Cubic Mg3GaO from first principles

Mg3GaO was built from Mg3GaN (Pm-3m) by replacing N by O.

How was it computed?
r2SCAN: meta-GGA DFT, gave the structure
HSE06: hybrid DFT, relaxed for itself

Computing times, on virtual CPUs of a shared AMD EPYC server
Method | k-points | One run
r2SCAN | 8×8×8 | 21 s on 1 CPU
r2SCAN+rVV10 | 8×8×8 | 13 s on 1 CPU
HISS | 7×7×7 | 36 s on 2 CPUs
HSE06 | 7×7×7 | 35 s on 2 CPUs
One run is the wall time to compute the 5-atom cell from scratch, at fixed geometry with those k-points, plus any analysis of its bands, orbitals and charges, which differs between methods.

The plasma energy is the unscreened one, from the bands' slopes on the Fermi surface, which was sampled on a fine grid of its own, and not on the k-mesh. It is not the plasmon's energy, which is shifted by transitions between bands. Among metals that have been measured, Drude fits to optical data mostly come within 10% of such values for simple and noble metals. They are up to about 40% lower for transition metals and their compounds, and lower still for strongly correlated ones. The resistivity is only the part that phonons cause in a perfect, ordered crystal, by the Boltzmann equation with harmonic phonons and no thermal expansion. In tests, half of 74 compounds measured 1.1 to 2 times r2SCAN's value, or 1.2 to 2.1 times PBEsol's, in part from their defects. A quarter measured more, carbides often several times as much, and a few about a third less than was computed. Oxides are less sure: in IrO₂, both functionals give only about a quarter of a clean crystal's value. HSE06 tends to make a metal's bands too wide and its moments too large, so a GGA is often nearer to measurement.

Where are the atoms?
data_Mg3GaO
_symmetry_space_group_name_H-M 'Pm-3m'
_symmetry_Int_Tables_number 221
_cell_length_a 4.234
_cell_length_b 4.234
_cell_length_c 4.234
_cell_angle_alpha 90
_cell_angle_beta 90
_cell_angle_gamma 90
loop_
_atom_site_label
_atom_site_fract_x
_atom_site_fract_y
_atom_site_fract_z
O1 0.5 0.5 0.5
Mg1 0 0.5 0.5
Ga1 0 0 0

What does the calculation predict?
Formation energy (eV/atom): r2SCAN gives −1.076, HSE06 gives −0.994
Volume per atom (Å³): r2SCAN gives 15.18, HSE06 gives 15.34
Resistivity from phonons at 300 K (mean over directions), in μΩ cm: r2SCAN gives 11.2
Drude plasma energy (mean over directions), in eV: r2SCAN gives 6.01

It has no band gap in r2SCAN. It has none in HISS or HSE06 either.

What is known of its stability?
At 0 K, r2SCAN finds no imaginary vibration in a supercell of 135 atoms.